Computed properties of NiCu4Al5 (Cm)

The starting structure is that of AlCu (C2/m), with 1/5 of the Cu replaced by Ni in one ordered arrangement.

How was it computed?
The DFT code relaxed the cell in PBE, with the DFT code's soft PAW datasets, plane waves to 420 eV, Gaussian smearing of 0.1 eV. A copy was also relaxed with the machine-learned potential MACE-MPA-0 and r2SCAN.

Computing times, on virtual CPUs of a shared Intel Xeon (Granite Rapids) server
Method | k-points | One run
PBE | 8×8×8 | 2.3 min on 4 CPUs
r2SCAN | 8×8×8 | 2.2 min on 4 CPUs
MACE-MPA-0 | n/a | under 1 s on 1 CPU
One run is the wall time to compute the 10-atom cell from scratch, at fixed geometry with those k-points, plus any analysis of its bands, orbitals and charges, which differs between methods.

The density of states is a broadened average over interpolated bands, and can be 20% or more from the value at the Fermi level itself. The properties listed below are for a state with no moment on Ni.

Where are the atoms?
data_NiCu4Al5
_symmetry_space_group_name_H-M 'Cm'
_symmetry_Int_Tables_number 8
_cell_length_a 12.043
_cell_length_b 4.078
_cell_length_c 6.84
_cell_angle_alpha 90
_cell_angle_beta 124.39
_cell_angle_gamma 90
loop_
_atom_site_label
_atom_site_fract_x
_atom_site_fract_y
_atom_site_fract_z
Al1 0.5036 0 0.5121
Al2 0.1611 0 0.8496
Al3 0.8444 0 0.1405
Al4 0.3697 0 0.7639
Al5 0.624 0 0.2459
Ni1 0.7394 0 0.7207
Cu1 0.0024 0 0.9964
Cu2 0.2599 0 0.2777
Cu3 0.1061 0 0.441
Cu4 0.8894 0 0.5522

What is known of its stability?
At 0 K, MACE-MPA-0 finds no imaginary vibration in a supercell of 80 atoms.

What does the calculation predict?
Property | PBE | MACE-MPA-0 | r2SCAN
Formation energy (eV/atom) | −0.316 | −0.309 | −0.331
Volume per atom (Å³) | 13.86 | 13.76 | 13.45
Bulk modulus (GPa) | n/a | 121 | n/a
Density of states at E_F (states/eV per atom) | 0.24 | n/a | 0.23

It has no band gap in PBE. The force field EAM has no result, as it relaxes the parent to another structure.